Relaxed structures: K2TaNbO6

The amount of P in K2TaNbO6 was varied, by putting it in place of one O atom (site 5 of 6) in cells of 20 and 10 atoms. In each cell the atoms and the lattice relaxed.

P substituting for O (site 5 of 6) in K2TaNbO6 (Pm), 8.33% P, spin-polarized, relaxed in PBEsol (VASP):
20
Lattice="-4.4622 3.9523 -0.0021 4.4622 3.9523 0.0021 0.0038 -3.9523 -7.9194" pbc="T T T"
O -1.925 0 -7.835
K 2.239 1.891 -6.168
K -2.223 2.061 -6.17
O 0.375 0 -6.066
O -0.065 3.952 -6.038
P -2.111 0 -4.046
Nb 0.248 0 -4.044
O -4.349 1.975 -4.047
O 0.113 1.977 -4.045
O -2.097 3.952 -4.047
Nb -0.183 3.952 -4.044
O -0.067 3.952 -2.053
O 0.374 0 -2.025
K 2.238 1.891 -1.92
K -2.225 2.061 -1.922
O 2.534 3.952 -0.256
O 0.174 1.976 -0.086
Ta -0.095 3.952 -0.056
Ta 4.367 3.952 -0.111
O 0.174 5.928 -0.086

P substituting for O (site 5 of 6) in K2TaNbO6 (Pm), 16.7% P, spin-polarized, relaxed in PBEsol (VASP):
10
Lattice="0 -3.7067 0 -5.9281 0 -0.0033 0.0041 0 -7.6778" pbc="T T T"
K -3.571 -1.853 -6.123
O -5.661 0 -5.89
O -5.255 -1.853 -3.925
Nb -5.883 0 -3.925
P -2.312 0 -3.923
O -5.663 0 -1.959
K -3.573 -1.853 -1.724
O -5.718 -1.853 -0.086
O -2.189 0 -0.084
Ta -0.377 0 -0.083
